Relaxed structures: Ta3CN2

Films of Ta3CN2 with (010) faces were cut to different thicknesses. Each has the bulk's composition, and bare surfaces. Indices refer to the conventional cell of the ordered crystal (Ama2). On the hexagonal axes of the simpler crystal in which C and N aren't told apart, (010) is of the type {10-10}. The in-plane lattice was held at the bulk's, and all atoms relaxed.

Ta3CN2 (Ama2), relaxed in PBEsol (Quantum ESPRESSO):
{"group": "Ama2", "cell": {"a": 5.818, "b": 8.993, "c": 5.254}, "sites": [["C", "4b", 0.25, 0.3045, 0.6964], ["N", "4b", 0.25, 0.196, 0.1986], ["N", "4b", 0.25, 0.4989, 0.1085], ["Ta", "4b", 0.25, 0.0032, 0.9961], ["Ta", "8c", 0, 0.333, 0.0003]]}

The (010) surface of Ta3CN2 (Ama2), 4.5 Å film, relaxed in PBEsol (Quantum ESPRESSO):
12
Lattice="5.2543 0 0 0 5.8176 0 0 0 16.5273" pbc="T T F"
N 1.411 1.454 6.505
C 1.621 4.363 6.592
Ta 0.165 2.946 6.897
Ta 0.165 5.781 6.897
Ta 2.568 1.454 8.155
N 4.579 4.363 8.241
N 4.579 1.454 8.286
Ta 2.568 4.363 8.372
Ta 0.165 0.037 9.63
Ta 0.165 2.872 9.63
C 1.621 1.454 9.936
N 1.411 4.363 10.022

The (010) surface of Ta3CN2 (Ama2), 9.0 Å film, relaxed in PBEsol (Quantum ESPRESSO):
24
Lattice="5.2543 0 0 0 5.8176 0 0 0 21.0284" pbc="T T F"
N 1.465 1.454 6.522
C 1.59 4.363 6.501
Ta 0.242 2.929 6.891
Ta 0.242 5.797 6.891
Ta 2.577 1.454 8.239
N 4.651 4.363 8.236
N 4.612 1.454 8.264
Ta 2.618 4.363 8.298
Ta 5.213 0.004 9.766
Ta 5.213 2.905 9.766
C 1.557 1.454 10.036
N 1.546 4.363 10.026
N 4.173 1.454 11.002
C 4.184 4.363 10.993
Ta 2.585 2.913 11.262
Ta 2.585 5.813 11.262
Ta 5.246 1.454 12.73
N 2.024 1.454 12.792
N 1.985 4.363 12.765
Ta 5.204 4.363 12.789
Ta 2.869 0.02 14.137
Ta 2.869 2.889 14.137
C 4.217 1.454 14.527
N 4.092 4.363 14.507

The (010) surface of Ta3CN2 (Ama2), 13.5 Å film, relaxed in PBEsol (Quantum ESPRESSO):
36
Lattice="5.2543 0 0 0 5.8176 0 0 0 25.5295" pbc="T T F"
N 1.468 1.454 6.514
C 1.602 4.363 6.506
Ta 0.252 2.929 6.9
Ta 0.252 5.797 6.9
Ta 2.592 1.454 8.222
N 4.667 4.363 8.244
N 4.629 1.454 8.273
Ta 2.632 4.363 8.301
Ta 5.226 0.006 9.773
Ta 5.226 2.903 9.773
C 1.585 1.454 10.017
N 1.564 4.363 10.028
N 4.184 1.454 11.009
C 4.187 4.363 10.993
Ta 2.602 0.001 11.263
Ta 2.602 2.908 11.263
Ta 5.247 1.454 12.744
N 2.026 1.454 12.775
N 2.026 4.363 12.754
Ta 5.247 4.363 12.786
Ta 2.602 -0.001 14.266
Ta 2.602 2.909 14.266
C 4.187 1.454 14.536
N 4.184 4.363 14.52
N 1.564 1.454 15.502
C 1.585 4.363 15.513
Ta 5.226 2.915 15.756
Ta 5.226 5.812 15.756
Ta 2.632 1.454 17.229
N 4.667 1.454 17.286
Ta 2.592 4.363 17.307
N 4.629 4.363 17.256
Ta 0.252 0.02 18.629
Ta 0.252 2.888 18.629
C 1.602 1.454 19.024
N 1.468 4.363 19.015
